Crystal record: TaAu (Cmme)

TaAu was modelled from NbAu (Cmme) by replacing Nb by Ta.

The geometry is from r2SCAN (our DFT code, 500 eV cutoff) under symmetry constraints. Values from PBEsol (our DFT code) follow a separate relaxation.

Computing times, on virtual CPUs of a shared AMD EPYC server
Method | k-points | One run
r2SCAN (our DFT code) | 15×15×5 | 71 s on 1 CPU
PBEsol (our DFT code) | 15×15×5 | 41 s on 1 CPU
LAK (VASP) | 15×15×5 | not given
HSE06 (our DFT code) | 12×12×4 | 40 s on 4 CPUs
HISS (our DFT code) | 12×12×4 | 41 s on 4 CPUs
One run is the wall time to compute the 4-atom cell from scratch, at fixed geometry with those k-points, plus any analysis of its bands, orbitals and charges, which differs between methods.

The plasma energy is the unscreened one, from the bands' slopes on the Fermi surface, which was sampled on a fine grid of its own, and not on the k-mesh. It is not the plasmon's energy, which is shifted by transitions between bands. Among metals that have been measured, Drude fits to optical data mostly come within 10% of such values for simple and noble metals. They are up to about 40% lower for transition metals and their compounds, and lower still for strongly correlated ones. The mean over directions is a root mean square. Spin-orbit coupling can matter with Au and Ta: in tests on metals with 5d elements, it lowered the plasma energy by 5% typically and 17% at most. The resistivity is only the part that phonons cause in a perfect, ordered crystal, by the Boltzmann equation with harmonic phonons and no thermal expansion. In tests, half of 74 compounds measured 1.1 to 2 times r2SCAN's value, or 1.2 to 2.1 times PBEsol's, in part from their defects. A quarter measured more, carbides often several times as much, and a few about a third less than was computed. Spin-orbit coupling is left out, and can matter with Au or Ta: in tests with Ta, W, Re, Ir and Pt, leaving it out put the resistivity 4 to 36% low. The mean over directions is the inverse of the mean conductivity, and is near a polycrystal's value.

data_TaAu
_symmetry_space_group_name_H-M 'Cmme'
_symmetry_Int_Tables_number 67
_cell_length_a 3.825
_cell_length_b 4.259
_cell_length_c 8.644
_cell_angle_alpha 90
_cell_angle_beta 90
_cell_angle_gamma 90
loop_
_atom_site_label
_atom_site_fract_x
_atom_site_fract_y
_atom_site_fract_z
Ta1 0 0.75 0.1283
Au1 0 0.25 0.3697

Formation energy (eV/atom): r2SCAN gives −0.106, PBEsol gives −0.119
Volume per atom (Å³): r2SCAN gives 17.60, PBEsol gives 17.21
Resistivity from phonons at 300 K (mean over directions), in μΩ cm: r2SCAN gives 16.6, PBEsol gives 15.4
Drude plasma energy (mean over directions), in eV: r2SCAN gives 6.52, PBEsol gives 6.59

It has no band gap in r2SCAN, and the states at the Fermi level are mainly Ta d. It has none in HSE06 or HISS either.

At 0 K, r2SCAN finds no imaginary vibration in a supercell of 200 atoms, though the machine-learned potential MACE-MPA-0 finds almost no stiffness against one strain.